Relaxed structures: Cu3Al

In Cu3Al, one Cu atom in 24 (next to 4 Al and 4 Cu) was replaced by V, Ru or W. All runs used one cell of 32 atoms, in which the atoms and the lattice relaxed.

Cu3Al (Fm-3m), relaxed in r2SCAN+D3(BJ)-ATM:
{"group": "Fm-3m", "cell": {"a": 5.76}, "sites": [["Al", "4b", 0, 0, 0.5], ["Cu", "4a", 0, 0, 0], ["Cu", "8c", 0.25, 0.25, 0.25]]}

V substituting for Cu (next to 4 Al and 4 Cu) in Cu3Al (Fm-3m), 1 in 24, spin-polarized, relaxed in r2SCAN:
{"group": "F-43m", "cell": {"a": 11.615}, "sites": [["Al", "16e", 0.124, 0.124, 0.376], ["Al", "16e", 0.1295, 0.1295, 0.8705], ["Cu", "4b", 0, 0, 0.5], ["Cu", "4c", 0.25, 0.25, 0.25], ["Cu", "4d", 0.25, 0.25, 0.75], ["Cu", "16e", 0.1244, 0.1244, 0.6244], ["Cu", "16e", 0.1275, 0.1275, 0.1275], ["Cu", "24f", 0, 0, 0.2462], ["Cu", "24g", 0.0014, 0.25, 0.25], ["V", "4a", 0, 0, 0]]}

V substituting for Cu (next to 4 Al and 4 Cu) in Cu3Al (Fm-3m), 1 in 24, spin-polarized, relaxed in PBEsol:
{"group": "F-43m", "cell": {"a": 11.578}, "sites": [["Al", "16e", 0.124, 0.124, 0.376], ["Al", "16e", 0.1292, 0.1292, 0.8708], ["Cu", "4b", 0, 0, 0.5], ["Cu", "4c", 0.25, 0.25, 0.25], ["Cu", "4d", 0.25, 0.25, 0.75], ["Cu", "16e", 0.1245, 0.1245, 0.6245], ["Cu", "16e", 0.1269, 0.1269, 0.1269], ["Cu", "24f", 0, 0, 0.2458], ["Cu", "24g", 0.0016, 0.25, 0.25], ["V", "4a", 0, 0, 0]]}

V substituting for Cu (next to 4 Al and 4 Cu) in Cu3Al (Fm-3m), 1 in 24, spin-polarized, relaxed in r2SCAN+D3(BJ)-ATM:
{"group": "F-43m", "cell": {"a": 11.569}, "sites": [["Al", "16e", 0.124, 0.124, 0.376], ["Al", "16e", 0.1295, 0.1295, 0.8705], ["Cu", "4b", 0, 0, 0.5], ["Cu", "4c", 0.25, 0.25, 0.25], ["Cu", "4d", 0.25, 0.25, 0.75], ["Cu", "16e", 0.1244, 0.1244, 0.6244], ["Cu", "16e", 0.1275, 0.1275, 0.1275], ["Cu", "24f", 0, 0, 0.2463], ["Cu", "24g", 0.0013, 0.25, 0.25], ["V", "4a", 0, 0, 0]]}

Ru substituting for Cu (next to 4 Al and 4 Cu) in Cu3Al (Fm-3m), 1 in 24, relaxed in r2SCAN:
{"group": "F-43m", "cell": {"a": 11.587}, "sites": [["Al", "16e", 0.1242, 0.1242, 0.3758], ["Al", "16e", 0.1251, 0.1251, 0.8749], ["Cu", "4b", 0, 0, 0.5], ["Cu", "4c", 0.25, 0.25, 0.25], ["Cu", "4d", 0.25, 0.25, 0.75], ["Cu", "16e", 0.1243, 0.1243, 0.6243], ["Cu", "16e", 0.1287, 0.1287, 0.1287], ["Cu", "24f", 0, 0, 0.2473], ["Cu", "24g", 0.0009, 0.25, 0.75], ["Ru", "4a", 0, 0, 0]]}

Ru substituting for Cu (next to 4 Al and 4 Cu) in Cu3Al (Fm-3m), 1 in 24, relaxed in PBEsol:
{"group": "F-43m", "cell": {"a": 11.558}, "sites": [["Al", "16e", 0.1243, 0.1243, 0.3757], ["Al", "16e", 0.1253, 0.1253, 0.8747], ["Cu", "4b", 0, 0, 0.5], ["Cu", "4c", 0.25, 0.25, 0.25], ["Cu", "4d", 0.25, 0.25, 0.75], ["Cu", "16e", 0.1243, 0.1243, 0.6243], ["Cu", "16e", 0.1286, 0.1286, 0.1286], ["Cu", "24f", 0, 0, 0.2471], ["Cu", "24g", 0.0008, 0.25, 0.75], ["Ru", "4a", 0, 0, 0]]}

Ru substituting for Cu (next to 4 Al and 4 Cu) in Cu3Al (Fm-3m), 1 in 24, relaxed in r2SCAN+D3(BJ)-ATM:
{"group": "F-43m", "cell": {"a": 11.545}, "sites": [["Al", "16e", 0.1242, 0.1242, 0.3758], ["Al", "16e", 0.1252, 0.1252, 0.8748], ["Cu", "4b", 0, 0, 0.5], ["Cu", "4c", 0.25, 0.25, 0.25], ["Cu", "4d", 0.25, 0.25, 0.75], ["Cu", "16e", 0.1243, 0.1243, 0.6243], ["Cu", "16e", 0.1287, 0.1287, 0.1287], ["Cu", "24f", 0, 0, 0.2473], ["Cu", "24g", 0.0009, 0.25, 0.75], ["Ru", "4a", 0, 0, 0]]}

Ru substituting for Cu (next to 4 Al and 4 Cu) in Cu3Al (Fm-3m), 1 in 24, relaxed in HSE06:
{"group": "F-43m", "cell": {"a": 11.703}, "sites": [["Al", "16e", 0.1235, 0.1235, 0.8765], ["Al", "16e", 0.1242, 0.1242, 0.3758], ["Cu", "4b", 0, 0, 0.5], ["Cu", "4c", 0.25, 0.25, 0.25], ["Cu", "4d", 0.25, 0.25, 0.75], ["Cu", "16e", 0.124, 0.124, 0.624], ["Cu", "16e", 0.1286, 0.1286, 0.1286], ["Cu", "24f", 0, 0, 0.2473], ["Cu", "24g", 0.0016, 0.25, 0.75], ["Ru", "4a", 0, 0, 0]]}

W substituting for Cu (next to 4 Al and 4 Cu) in Cu3Al (Fm-3m), 1 in 24, relaxed in r2SCAN:
{"group": "F-43m", "cell": {"a": 11.63}, "sites": [["Al", "16e", 0.1244, 0.1244, 0.3756], ["Al", "16e", 0.1289, 0.1289, 0.8711], ["Cu", "4b", 0, 0, 0.5], ["Cu", "4c", 0.25, 0.25, 0.25], ["Cu", "4d", 0.25, 0.25, 0.75], ["Cu", "16e", 0.1247, 0.1247, 0.6247], ["Cu", "16e", 0.1277, 0.1277, 0.1277], ["Cu", "24f", 0, 0, 0.2471], ["Cu", "24g", 0.0011, 0.25, 0.25], ["W", "4a", 0, 0, 0]]}

W substituting for Cu (next to 4 Al and 4 Cu) in Cu3Al (Fm-3m), 1 in 24, relaxed in PBEsol:
{"group": "F-43m", "cell": {"a": 11.6}, "sites": [["Al", "16e", 0.1242, 0.1242, 0.3758], ["Al", "16e", 0.1291, 0.1291, 0.8709], ["Cu", "4b", 0, 0, 0.5], ["Cu", "4c", 0.25, 0.25, 0.25], ["Cu", "4d", 0.25, 0.25, 0.75], ["Cu", "16e", 0.1246, 0.1246, 0.6246], ["Cu", "16e", 0.1277, 0.1277, 0.1277], ["Cu", "24f", 0, 0, 0.2464], ["Cu", "24g", 0.0012, 0.25, 0.25], ["W", "4a", 0, 0, 0]]}

W substituting for Cu (next to 4 Al and 4 Cu) in Cu3Al (Fm-3m), 1 in 24, relaxed in r2SCAN+D3(BJ)-ATM:
{"group": "F-43m", "cell": {"a": 11.586}, "sites": [["Al", "16e", 0.1243, 0.1243, 0.3757], ["Al", "16e", 0.1291, 0.1291, 0.8709], ["Cu", "4b", 0, 0, 0.5], ["Cu", "4c", 0.25, 0.25, 0.25], ["Cu", "4d", 0.25, 0.25, 0.75], ["Cu", "16e", 0.1246, 0.1246, 0.6246], ["Cu", "16e", 0.1278, 0.1278, 0.1278], ["Cu", "24f", 0, 0, 0.2471], ["Cu", "24g", 0.0011, 0.25, 0.25], ["W", "4a", 0, 0, 0]]}

W substituting for Cu (next to 4 Al and 4 Cu) in Cu3Al (Fm-3m), 1 in 24, relaxed in HSE06:
{"group": "F-43m", "cell": {"a": 11.75}, "sites": [["Al", "16e", 0.1246, 0.1246, 0.3754], ["Al", "16e", 0.1277, 0.1277, 0.8723], ["Cu", "4b", 0, 0, 0.5], ["Cu", "4c", 0.25, 0.25, 0.25], ["Cu", "4d", 0.25, 0.25, 0.75], ["Cu", "16e", 0.1247, 0.1247, 0.6247], ["Cu", "16e", 0.1277, 0.1277, 0.1277], ["Cu", "24f", 0, 0, 0.2471], ["Cu", "24g", 0.0006, 0.25, 0.25], ["W", "4a", 0, 0, 0]]}
